Relaxed structures: IrCoPd2As2

The amount of Ni in IrCoPd2As2 was varied, by putting it in place of one Pd atom (13-fold site) in cells of 24 and 12 atoms. In each cell the atoms and the lattice relaxed.

Ni substituting for Pd (13-fold site) in IrCoPd2As2 (Pmn21), 12.5% Ni, relaxed in PBE (VASP):
24
Lattice="7.5361 0 0 3.7681 -6.5959 0.0172 -3.7681 0.0183 -7.0871" pbc="T T T"
Ir 0.002 -2.474 -6.567
Ir 3.766 -2.474 -6.567
As -0.045 -0.022 -6.171
As 3.813 -0.022 -6.171
Pd 5.652 -4.759 -6.002
Ni 1.884 -4.733 -6.028
Pd 1.884 -1.283 -4.72
Pd 5.652 -1.333 -4.687
As 0.028 -3.53 -4.44
As 3.74 -3.53 -4.44
Co 3.748 -5.879 -3.982
Co 7.556 -5.879 -3.982
Ir 1.884 -4.123 -3.023
Ir 5.652 -4.082 -3.042
As 9.42 -6.551 -2.591
As 5.652 -6.515 -2.622
Pd 0.014 -1.831 -2.476
Pd 3.754 -1.831 -2.476
Pd 3.791 -5.234 -1.118
Pd 7.514 -5.234 -1.118
As 1.884 -3.07 -0.879
As 5.652 -3.148 -0.833
Co 1.884 -0.684 -0.463
Co 5.652 -0.708 -0.442

Ni substituting for Pd (13-fold site) in IrCoPd2As2 (Pmn21), 25% Ni, relaxed in PBE (VASP):
12
Lattice="3.7663 0 0 0 6.5314 -0.0392 0 -0.0415 7.078" pbc="T T T"
Ir 0 4.058 0.481
As 0 -0.006 0.923
Ni 1.883 1.832 1.033
Pd 1.883 5.198 2.34
As 0 2.975 2.581
Co 0 0.662 3.105
Ir 1.883 2.432 3.996
As 1.883 0.011 4.473
Pd 0 4.673 4.57
Pd 0 1.347 5.955
As 1.883 3.394 6.198
Co 1.883 5.832 6.619
